Relaxed structures: Zr10NiSnSb4

One point defect at a time was put into Zr10NiSnSb4: Ni-on-Zr antisite (6-fold site); Sn-on-Zr antisite (6-fold site); Zr vacancy (15-fold site). The perfect cell has 32 atoms. Its lattice was held, and the atoms relaxed.

Zr10NiSnSb4 (C2), relaxed in r2SCAN:
{"group": "C2", "cell": {"a": 12.455, "b": 11.15, "c": 5.55, "beta": 116.46}, "sites": [["Ni", "2a", 0, 0.9997, 0], ["Sb", "4c", 0.1632, 0.6633, 0.4131], ["Sb", "4c", 0.1632, 0.3367, 0.913], ["Sn", "2b", 0, 0, 0.5], ["Zr", "2a", 0, 0.5, 0], ["Zr", "2b", 0, 0.4999, 0.5], ["Zr", "4c", 0.0769, 0.2157, 0.319], ["Zr", "4c", 0.077, 0.7844, 0.8344], ["Zr", "4c", 0.2157, 0.0769, 0.9731], ["Zr", "4c", 0.2158, 0.9232, 0.4579]]}

Zr10NiSnSb4 (C2), relaxed in PBEsol:
{"group": "C2", "cell": {"a": 12.333, "b": 11.06, "c": 5.457, "beta": 116.26}, "sites": [["Ni", "2a", 0, 0.9997, 0], ["Sb", "4c", 0.1636, 0.3363, 0.9134], ["Sb", "4c", 0.1636, 0.6637, 0.4135], ["Sn", "2b", 0, 0, 0.5], ["Zr", "2a", 0, 0.5, 0], ["Zr", "2b", 0, 0.5, 0.5], ["Zr", "4c", 0.0768, 0.7842, 0.8344], ["Zr", "4c", 0.0768, 0.2158, 0.3186], ["Zr", "4c", 0.2159, 0.0767, 0.9734], ["Zr", "4c", 0.216, 0.9234, 0.458]]}

Zr10NiSnSb4 (C2), relaxed in r2SCAN+rVV10:
{"group": "C2", "cell": {"a": 12.417, "b": 11.119, "c": 5.526, "beta": 116.43}, "sites": [["Ni", "2a", 0, 0.0001, 0], ["Sb", "4c", 0.1634, 0.3367, 0.9134], ["Sb", "4c", 0.1634, 0.6633, 0.4134], ["Sn", "2b", 0, 0, 0.5], ["Zr", "2a", 0, 0.5, 0], ["Zr", "2b", 0, 0.5001, 0.5], ["Zr", "4c", 0.0768, 0.7841, 0.8345], ["Zr", "4c", 0.0768, 0.2159, 0.3194], ["Zr", "4c", 0.2157, 0.923, 0.4585], ["Zr", "4c", 0.2158, 0.0769, 0.9737]]}

A neutral Ni-on-Zr antisite (6-fold site) in Zr10NiSnSb4 (C2), 32-atom cell, relaxed in r2SCAN:
32
Lattice="-5.5751 5.5751 2.775 5.5751 5.5751 2.775 0 -0.0001 -11.0997" pbc="T T T"
Zr 0.84 2.397 -9.759
Zr 0 5.55 -8.206
Zr -3.233 4.667 -7.044
Sb -1.87 7.368 -7.009
Zr -0.846 2.373 -6.921
Zr 3.165 6.436 -6.935
Sb 1.792 3.779 -6.819
Sn -5.556 5.558 -5.547
Ni -0.05 6.419 -5.537
Ni -0.019 11.112 -5.546
Sb -1.774 3.757 -4.269
Zr 0.875 2.334 -4.203
Zr -3.132 6.439 -4.183
Zr -0.867 8.737 -4.202
Zr 3.258 4.669 -4.064
Sb 1.853 7.338 -4.14
Zr -0.001 5.546 -2.901
Zr -3.179 4.697 -1.495
Zr -0.869 2.384 -1.368
Sb 1.798 3.737 -1.43
Zr 3.15 6.41 -1.406
Sb -1.786 7.335 -1.414
Zr 0.882 8.699 -1.369
Zr 0.016 5.541 -0.004
Ni 0.016 11.096 -0.017
Zr -0.872 8.694 1.342
Sb -1.808 3.759 1.392
Zr -3.167 6.408 1.376
Sb 1.802 7.357 1.413
Zr 3.161 4.693 1.482
Sn -0.017 11.107 2.764
Zr 0.862 8.725 4.206

A neutral Ni-on-Zr antisite (6-fold site) in Zr10NiSnSb4 (C2), 32-atom cell, relaxed in PBEsol:
32
Lattice="-5.5301 5.5302 2.7287 5.5301 5.5302 2.7287 0 -0.0004 -10.9139" pbc="T T T"
Zr 0.852 2.394 -9.578
Ni 5.522 5.526 -8.183
Zr -0.003 5.528 -8.144
Zr -3.205 4.631 -6.92
Zr 3.157 6.386 -6.855
Zr -0.868 2.372 -6.809
Sb -1.811 7.286 -6.812
Sb 1.752 3.78 -6.723
Ni -0.092 5.925 -5.432
Sb -1.752 3.784 -4.203
Zr 0.855 2.356 -4.136
Zr -3.147 6.406 -4.075
Sb 1.776 7.266 -4.144
Zr -0.874 8.657 -4.134
Zr 3.202 4.651 -4.015
Zr 0.005 5.517 -2.765
Sn 0.007 11.046 -2.733
Zr -3.144 4.67 -1.454
Zr -0.836 2.394 -1.353
Sb 1.826 3.716 -1.379
Zr 3.149 6.39 -1.415
Sb -1.793 7.31 -1.383
Zr 0.88 8.637 -1.355
Zr 0.018 5.51 -0.003
Ni 0.006 11.034 -0.017
Zr -0.837 8.63 1.329
Sb -1.804 3.724 1.358
Zr 3.158 4.651 1.449
Zr -3.136 6.366 1.386
Sb 1.824 7.315 1.376
Sn -0.002 11.036 2.721
Zr 0.844 8.65 4.129

A neutral Ni-on-Zr antisite (6-fold site) in Zr10NiSnSb4 (C2), 32-atom cell, relaxed in r2SCAN+rVV10:
32
Lattice="-5.5597 5.5597 2.7632 5.5597 5.5597 2.7632 0 0 -11.053" pbc="T T T"
Zr 0.841 2.394 -9.714
Zr -0.002 5.537 -8.18
Zr -3.221 4.656 -7.012
Sb -1.857 7.347 -6.965
Zr -0.847 2.37 -6.893
Zr 3.156 6.419 -6.909
Sb 1.783 3.774 -6.791
Sn -5.543 5.542 -5.526
Ni -0.052 6.336 -5.514
Ni -0.017 11.09 -5.523
Sb -1.768 3.755 -4.255
Zr 0.87 2.335 -4.185
Zr -3.128 6.424 -4.16
Zr -0.867 8.71 -4.186
Zr 3.241 4.659 -4.052
Sb 1.839 7.319 -4.136
Zr 0.001 5.532 -2.879
Zr -3.168 4.684 -1.486
Zr -0.863 2.381 -1.364
Sb 1.8 3.727 -1.418
Zr 3.143 6.397 -1.405
Sb -1.785 7.32 -1.409
Zr 0.881 8.675 -1.364
Zr 0.016 5.528 -0.005
Ni 0.014 11.068 -0.017
Zr -0.866 8.669 1.338
Sb -1.805 3.747 1.382
Zr -3.156 6.392 1.376
Sb 1.801 7.339 1.407
Zr 3.155 4.68 1.474
Sn -0.015 11.078 2.753
Zr 0.857 8.699 4.187

A neutral Sn-on-Zr antisite (6-fold site) in Zr10NiSnSb4 (C2), 32-atom cell, relaxed in r2SCAN:
32
Lattice="-5.5751 5.5751 2.775 5.5751 5.5751 2.775 0 -0.0001 -11.0997" pbc="T T T"
Ni -0.002 0.007 -11.09
Zr 0.837 2.423 -9.747
Zr 0.008 5.563 -8.321
Sb -1.861 7.482 -7.098
Sb 1.888 3.692 -7.04
Zr -3.165 4.755 -6.987
Zr 3.177 6.439 -6.971
Zr -0.827 2.43 -6.891
Sn -5.573 5.575 -5.55
Sn -0.051 5.575 -5.55
Zr 0.858 2.405 -4.222
Zr -0.827 8.72 -4.209
Zr 3.177 4.711 -4.129
Zr -3.165 6.395 -4.112
Sb 1.888 7.458 -4.06
Sb -1.861 3.668 -4.002
Zr 0.008 5.587 -2.779
Sb 1.801 3.746 -1.416
Zr -3.172 4.724 -1.399
Zr 3.163 6.39 -1.422
Sb -1.823 7.387 -1.392
Zr 0.837 8.727 -1.353
Zr -0.859 2.391 -1.318
Zr 0.006 5.575 0
Sn 5.572 5.575 0
Ni -0.002 11.143 -0.01
Zr -0.859 8.76 1.318
Sb -1.823 3.763 1.392
Zr 3.163 4.76 1.423
Zr -3.172 6.426 1.399
Sb 1.801 7.404 1.416
Zr 0.858 8.745 4.222

A neutral Sn-on-Zr antisite (6-fold site) in Zr10NiSnSb4 (C2), 32-atom cell, relaxed in PBEsol:
32
Lattice="-5.5301 5.5302 2.7287 5.5301 5.5302 2.7287 0 -0.0004 -10.9139" pbc="T T T"
Ni 0 0 -10.905
Zr 0.826 2.401 -9.586
Sb -1.85 7.414 -6.97
Sb 1.87 3.664 -6.935
Zr -3.144 4.711 -6.873
Zr 3.143 6.386 -6.857
Zr -0.826 2.421 -6.777
Ni 0 0 -5.466
Sn -0.03 5.53 -5.457
Sn 5.524 5.53 -5.457
Zr 0.849 2.397 -4.152
Zr 3.143 4.674 -4.056
Zr -0.826 8.639 -4.136
Zr -3.144 6.348 -4.04
Sb 1.87 7.395 -3.978
Sb -1.85 3.646 -3.943
Zr 0.006 5.536 -2.703
Sb 1.803 3.708 -1.381
Zr -3.145 4.688 -1.38
Zr 3.145 6.34 -1.398
Sb -1.819 7.338 -1.368
Zr -0.843 2.371 -1.296
Zr 0.826 8.658 -1.327
Sn -5.527 5.53 0
Zr 0.003 5.53 0
Zr -0.843 8.689 1.296
Sb -1.819 3.723 1.369
Zr 3.145 4.721 1.399
Zr -3.145 6.372 1.38
Sb 1.803 7.352 1.381
Zr 0.006 5.524 2.703
Zr 0.849 8.663 4.153

A neutral Sn-on-Zr antisite (6-fold site) in Zr10NiSnSb4 (C2), 32-atom cell, relaxed in r2SCAN+rVV10:
32
Lattice="-5.5597 5.5597 2.7632 5.5597 5.5597 2.7632 0 0 -11.053" pbc="T T T"
Ni -0.001 0.007 -11.043
Zr 0.834 2.417 -9.706
Sn 0 0 -8.29
Zr 0.007 5.55 -8.29
Sb -1.857 7.459 -7.061
Sb 1.882 3.683 -7.009
Zr -3.155 4.739 -6.956
Zr -0.825 2.426 -6.862
Zr 3.164 6.422 -6.94
Sn -0.045 5.56 -5.526
Zr 0.855 2.402 -4.204
Zr -0.825 8.693 -4.191
Zr 3.164 4.698 -4.113
Zr -3.155 6.38 -4.097
Sb -1.857 3.661 -3.992
Sb 1.882 7.436 -4.044
Zr 0.007 5.57 -2.763
Sb 1.8 3.734 -1.407
Zr -3.163 4.711 -1.395
Zr 3.155 6.373 -1.417
Sb -1.82 7.369 -1.386
Zr -0.855 2.386 -1.314
Zr 0.834 8.702 -1.347
Zr 0.006 5.56 0
Sn 5.558 5.56 0
Ni -0.001 11.112 -0.01
Zr -0.855 8.733 1.314
Sb -1.82 3.751 1.386
Zr 3.155 4.746 1.417
Zr -3.163 6.408 1.395
Sb 1.8 7.385 1.407
Zr 0.855 8.718 4.204

A neutral Zr vacancy (15-fold site) in Zr10NiSnSb4 (C2), 32-atom cell, relaxed in r2SCAN:
31
Lattice="-5.5751 5.5751 2.775 5.5751 5.5751 2.775 0 -0.0001 -11.0997" pbc="T T T"
Sn 0.088 0.148 -8.505
Zr -3.126 4.64 -6.992
Zr 3.149 6.43 -7.017
Zr -0.818 2.391 -6.904
Sb -1.886 7.369 -6.933
Sb 1.844 3.763 -6.85
Zr -0.02 5.587 -5.557
Ni -0.078 10.957 -5.599
Ni -0.016 0.027 -5.528
Zr 0.843 2.398 -4.154
Sb -1.825 3.751 -4.151
Sb 1.832 7.365 -4.162
Zr -0.844 8.746 -4.202
Zr 3.247 4.741 -4.149
Zr -3.158 6.42 -4.097
Zr -0.026 5.587 -2.767
Sb 1.854 3.794 -1.448
Zr -3.174 4.714 -1.402
Zr 3.167 6.447 -1.44
Sb -1.83 7.405 -1.371
Zr 0.835 8.81 -1.366
Zr -0.792 2.399 -1.214
Zr 0 5.621 0.002
Sn 5.525 5.561 0.033
Zr -0.842 8.721 1.34
Sb -1.812 3.784 1.389
Zr 3.078 4.659 1.427
Sb 1.863 7.401 1.352
Zr -3.236 6.446 1.465
Zr 0.032 5.625 2.796
Zr 0.845 8.712 4.19

A neutral Zr vacancy (15-fold site) in Zr10NiSnSb4 (C2), 32-atom cell, relaxed in PBEsol:
31
Lattice="-5.5301 5.5302 2.7287 5.5301 5.5302 2.7287 0 -0.0004 -10.9139" pbc="T T T"
Sn 0.094 0.17 -8.365
Zr -3.1 4.602 -6.879
Zr 3.109 6.37 -6.891
Zr -0.823 2.377 -6.773
Sb -1.889 7.313 -6.812
Sb 1.825 3.724 -6.742
Zr -0.024 5.536 -5.467
Ni -0.073 10.893 -5.509
Ni -0.002 0.03 -5.446
Zr 0.836 2.386 -4.081
Sb -1.813 3.713 -4.074
Zr 3.226 4.708 -4.082
Sb 1.812 7.308 -4.093
Zr -0.84 8.682 -4.132
Zr -3.118 6.367 -4.022
Zr -0.022 5.536 -2.713
Sb 1.849 3.755 -1.42
Zr -3.14 4.675 -1.376
Zr 3.135 6.396 -1.418
Zr 0.826 8.745 -1.351
Sb -1.817 7.351 -1.349
Zr -0.773 2.365 -1.176
Sn 5.481 5.514 0.02
Zr -0.002 5.566 0.006
Sb 1.856 7.346 1.326
Zr -0.833 8.649 1.312
Sb -1.802 3.738 1.372
Zr 3.053 4.622 1.401
Zr -3.202 6.385 1.434
Zr 0.022 5.582 2.744
Zr 0.832 8.637 4.116

A neutral Zr vacancy (15-fold site) in Zr10NiSnSb4 (C2), 32-atom cell, relaxed in r2SCAN+rVV10:
31
Lattice="-5.5597 5.5597 2.7632 5.5597 5.5597 2.7632 0 0 -11.053" pbc="T T T"
Sn 0.09 0.155 -8.474
Zr -3.115 4.626 -6.961
Zr 3.137 6.411 -6.986
Zr -0.817 2.387 -6.876
Sb -1.887 7.35 -6.901
Sb 1.838 3.75 -6.824
Ni -0.073 10.934 -5.577
Ni -0.014 0.028 -5.507
Zr -0.02 5.571 -5.533
Zr -0.842 8.722 -4.184
Zr 0.841 2.393 -4.135
Sb -1.821 3.739 -4.131
Zr 3.24 4.729 -4.133
Zr -3.147 6.403 -4.08
Sb 1.827 7.345 -4.145
Zr -0.025 5.57 -2.754
Sb 1.851 3.781 -1.441
Zr -3.164 4.701 -1.394
Zr 3.156 6.43 -1.434
Sb -1.825 7.386 -1.366
Zr 0.833 8.788 -1.362
Zr -0.787 2.39 -1.202
Sn 5.508 5.544 0.031
Zr 0.001 5.603 0.003
Sb 1.86 7.381 1.345
Zr -0.84 8.695 1.334
Sb -1.806 3.77 1.385
Zr 3.063 4.642 1.418
Zr -3.226 6.426 1.46
Zr 0.03 5.609 2.784
Zr 0.842 8.686 4.171
